Crystal record: CaAg2Ga3 (P6/mmm)

This crystal was built from CaPd2Ga3 (P6/mmm) by replacing Pd by Ag.

Structure relaxed by r2SCAN in our DFT code. Relaxed separately: the hybrid HSE06 (our DFT code).

Computing times, on virtual CPUs of a shared Intel Xeon server
Method | k-points | One run
r2SCAN (our DFT code) | 8×8×9 | 41 s on 1 CPU
r2SCAN+SOC (our DFT code) | 8×8×9 | 1.8 min on 1 CPU
TM (VASP) | 8×8×9 | not given
HSE06 (our DFT code) | 7×7×7 | 39 s on 6 CPUs
HSE12+SOC (our DFT code) | 7×7×7 | 2.5 min on 16 CPUs
One run is the wall time to compute the 6-atom cell from scratch, at fixed geometry with those k-points, plus any analysis of its bands, orbitals and charges, which differs between methods.

A machine-learned potential finds that this structure, once disturbed, distorts and gains at least 23 meV per atom. The plasma energy is the unscreened one, from the bands' slopes on the Fermi surface, which was sampled on a fine grid of its own, and not on the k-mesh. It is not the plasmon's energy, which is shifted by transitions between bands. Among metals that have been measured, Drude fits to optical data mostly come within 10% of such values for simple and noble metals. They are up to about 40% lower for transition metals and their compounds, and lower still for strongly correlated ones. The mean over directions is a root mean square. The product ρλ of resistivity and mean free path follows from the Fermi surface alone, which was sampled on a fine grid of its own, and not on the k-mesh. It assumes one mean free path λ for all electrons, and gives neither ρ nor λ by itself. The smaller it is, the less resistivity a thin film's or wire's surfaces add. As a guide to real films it is rough: among metals that have been measured, fits to resistivity against thickness match it for some, and are larger for most, at times tenfold. The mean over directions is a harmonic one. HSE06 tends to make a metal's bands too wide and its moments too large, so a GGA is often nearer to measurement.

The crystal is hexagonal, P6/mmm (No. 191), with a = 5.480 Å, c = 4.417 Å. Its sites are Ca 1a (0, 0, 0); Ga 3g (0, 1/2, 1/2); Ag 2c (1/3, 2/3, 0).

Property | r2SCAN | HSE06
Formation energy (eV/atom) | −0.270 | −0.262
Volume per atom (Å³) | 19.15 | 19.63
Drude plasma energy (mean over directions), in eV | 6.39 | n/a
Resistivity times mean free path, ρλ (mean over directions), in 10⁻¹⁶ Ω m² | 13.1 | n/a

It has no band gap in r2SCAN. It has none in HSE06 or HSE12+SOC either.

At 0 K, PBEsol in our DFT code finds no imaginary vibration at the zone centre.